LaCdGe (P63mc)

This crystal was derived from LaAuGe (P63mc) by replacing Au by Cd.

The DFT code relaxed the cell in PBEsol, with the DFT code's soft PAW datasets, plane waves to 420 eV, Gaussian smearing of 0.1 eV. A copy was also relaxed with the machine-learned potential PET-OMAD-S.

Computing times, on virtual CPUs of a shared Intel Xeon (Granite Rapids) server
Method | k-points | One run
PBEsol | 10×10×5 | 70 s on 1 CPU
r2SCAN | 10×10×5 | 2.5 min on 2 CPUs
PET-OMAD-S | n/a | under 1 s on 1 CPU
One run is the wall time to compute the 6-atom cell from scratch, at fixed geometry with those k-points, plus any analysis of its bands, orbitals and charges, which differs between methods.

The relaxed crystal lies within 0.1 Å of the higher symmetry P63/mmc. In a test of crystals so near a higher symmetry, about one in twenty had stopped over 1 meV per atom short of its minimum. The plasma energy is the unscreened one, from the bands' slopes on the Fermi surface, which was sampled on a fine grid of its own, and not on the k-mesh. It is not the plasmon's energy, which is shifted by transitions between bands. Among metals that have been measured, Drude fits to optical data mostly come within 10% of such values for simple and noble metals. They are up to about 40% lower for transition metals and their compounds, and lower still for strongly correlated ones. The mean over directions is a root mean square. The product ρλ of resistivity and mean free path follows from the Fermi surface alone, which was sampled on a fine grid of its own, and not on the k-mesh. It assumes one mean free path λ for all electrons, and gives neither ρ nor λ by itself. The smaller it is, the less resistivity a thin film's or wire's surfaces add. As a guide to real films it is rough: among metals that have been measured, fits to resistivity against thickness match it for some, and are larger for most, at times tenfold. The mean over directions is a harmonic one.

data_LaCdGe
_symmetry_space_group_name_H-M 'P63mc'
_symmetry_Int_Tables_number 186
_cell_length_a 4.496
_cell_length_b 4.496
_cell_length_c 8.458
_cell_angle_alpha 90
_cell_angle_beta 90
_cell_angle_gamma 120
loop_
_atom_site_label
_atom_site_fract_x
_atom_site_fract_y
_atom_site_fract_z
Ge1 0.6667 0.3333 0.2613
La1 0 0 0.0125
Cd1 0.3333 0.6667 0.2632

Property | PBEsol | PET-OMAD-S
Formation energy (eV/atom) | −0.581 | −0.553
Volume per atom (Å³) | 24.67 | 25.06
Drude plasma energy (mean over directions), in eV | 3.42 | n/a
Resistivity times mean free path, ρλ (mean over directions), in 10⁻¹⁶ Ω m² | 15.7 | n/a

It has no band gap in PBEsol.

At 0 K, PBEsol finds an imaginary vibration in a supercell of 108 atoms, which may only come from too few k-points.